Relaxed structures: MoSeTe

The amount of V in MoSeTe was varied, by putting it in place of one Mo atom (next to 6 Se) in cells of 24 and 12 atoms. In each cell the atoms and the lattice relaxed.

V substituting for Mo (next to 6 Se) in MoSeTe (P-6m2), 12.5% V, relaxed in rev-vdW-DF2 (VASP):
{"group": "P-6m2", "cell": {"a": 6.847, "c": 13.389}, "sites": [["Mo", "1c", "1/3", "2/3", 0], ["Mo", "3j", 0.3337, 0.1669, 0], ["Mo", "3k", 0.0004, 0.5002, 0.5], ["Se", "2h", "1/3", "2/3", 0.3785], ["Se", "6n", 0.3276, 0.1638, 0.3806], ["Te", "2g", 0, 0, 0.1388], ["Te", "6n", 0.5, 0.0001, 0.1391], ["V", "1b", 0, 0, 0.5]]}
